Relaxed structures: CaCu2Si2

Films of CaCu2Si2 with (100) faces were cut to different thicknesses. Each has the bulk's composition, and bare surfaces. The in-plane lattice was held at the bulk's, and all atoms relaxed.

The (100) surface of CaCu2Si2 (I4/mmm), 4.1 Å film, relaxed in PBE (Quantum ESPRESSO):
10
Lattice="9.8819 0 0 0 4.0657 0 0 0 15.0373" pbc="T T F"
Si 1.183 2.033 6.377
Si 8.699 2.033 6.377
Ca 4.941 2.033 6.569
Cu 2.312 0 6.761
Cu 7.57 0 6.761
Cu 2.629 2.033 8.276
Cu 7.253 2.033 8.276
Ca 0 0 8.468
Si 3.758 0 8.66
Si 6.124 0 8.66

The (100) surface of CaCu2Si2 (I4/mmm), 6.1 Å film, relaxed in PBE (Quantum ESPRESSO):
15
Lattice="9.8819 0 0 0 4.0657 0 0 0 17.0745" pbc="T T F"
Si 1.17 2.033 6.33
Si 8.712 2.033 6.33
Ca 4.941 2.033 6.579
Cu 2.304 0 6.695
Cu 7.578 0 6.695
Ca 0 0 8.537
Si 3.752 0 8.537
Si 6.13 0 8.537
Cu 2.446 2.033 8.537
Cu 7.436 2.033 8.537
Cu 2.304 0 10.38
Cu 7.578 0 10.38
Ca 4.941 2.033 10.496
Si 1.17 2.033 10.745
Si 8.712 2.033 10.745

The (100) surface of CaCu2Si2 (I4/mmm), 8.1 Å film, relaxed in PBE (Quantum ESPRESSO):
20
Lattice="9.8819 0 0 0 4.0657 0 0 0 19.1118" pbc="T T F"
Si 1.183 2.033 6.371
Si 8.698 2.033 6.371
Ca 4.941 2.033 6.574
Cu 2.309 0 6.681
Cu 7.573 0 6.681
Si 3.751 0 8.534
Si 6.131 0 8.534
Cu 2.452 2.033 8.505
Cu 7.43 2.033 8.505
Ca 0 0 8.555
Cu 2.489 0 10.607
Cu 7.393 0 10.607
Si 1.19 2.033 10.577
Ca 4.941 2.033 10.557
Si 8.692 2.033 10.577
Cu 2.632 2.033 12.431
Cu 7.25 2.033 12.431
Ca 0 0 12.538
Si 3.758 0 12.741
Si 6.124 0 12.741
